Crystal record: Ga8P6AsSb (Amm2)

The starting structure is that of In4P3As (Amm2), with half of the As replaced by Sb and In replaced by Ga in one ordered arrangement.

Method
r2SCAN: meta-GGA DFT (our DFT code), gave the structure
PBEsol: plane-wave DFT (our DFT code), relaxed for itself
PET-MAD-S 1.6+D3(BJ): machine-learned potential, relaxed for itself

Computing times, on virtual CPUs of a shared AMD EPYC server
Method | k-points | One run
r2SCAN (our DFT code) | 4×4×4 | 2.1 min on 1 CPU
r2SCAN (VASP) | 4×4×4 | not given
PBEsol (our DFT code) | 4×4×4 | 75 s on 1 CPU
SCAN+rVV10 (VASP) | 4×4×4 | not given
r2SCAN+rVV10+SOC (our DFT code) | 4×4×4 | 2.3 min on 4 CPUs
HSE06 (our DFT code) | 2×2×2 | 79 s on 1 CPU
N12-SX (VASP) | 2×3×3 | not given
PET-MAD-S 1.6+D3(BJ) | n/a | under 1 s on 1 CPU
One run is the wall time to compute the 16-atom cell from scratch, at fixed geometry with those k-points, plus any analysis of its bands, orbitals and charges, which differs between methods. Semilocal runs correct the energies, forces and stresses of HSE06 (our DFT code) for a coarse k-mesh, and a single run's time leaves them out.

The formation energy's elemental references include orthorhombic P. The hardness isn't simulated, but is estimated as 0.151 times the shear modulus, by Teter's empirical rule. In tests on known covalent crystals, that was typically within 20% of the measured hardness, and at times 50% off. It leaves out the hardening of real samples by alloying, dopants and other defects.

Properties
Formation energy (eV/atom): r2SCAN gives −0.444, PBEsol gives −0.328, PET-MAD-S 1.6+D3(BJ) gives −0.435
Bulk modulus (GPa): PBEsol gives 77, PET-MAD-S 1.6+D3(BJ) gives 74
Vickers hardness estimate (GPa): PBEsol gives 7.2, PET-MAD-S 1.6+D3(BJ) gives 6.8
Shear modulus (GPa): PBEsol gives 48, PET-MAD-S 1.6+D3(BJ) gives 45

Stability
At 0 K, PBEsol finds no imaginary vibration at the zone centre.

Structure
data_Ga8P6AsSb
_symmetry_space_group_name_H-M 'Amm2'
_symmetry_Int_Tables_number 38
_cell_length_a 7.867
_cell_length_b 7.872
_cell_length_c 11.126
_cell_angle_alpha 90
_cell_angle_beta 90
_cell_angle_gamma 90
loop_
_atom_site_label
_atom_site_fract_x
_atom_site_fract_y
_atom_site_fract_z
P1 0.2462 0.25 0.1251
P2 0 0 0.8749
P3 0.5 0 0.8742
Ga1 0.2494 0 0.9991
Ga2 0 0.2534 0.25
Ga3 0.2372 0 0.5096
Ga4 0.5 0.2651 0.2415
As1 0 0 0.3748
Sb1 0.5 0 0.375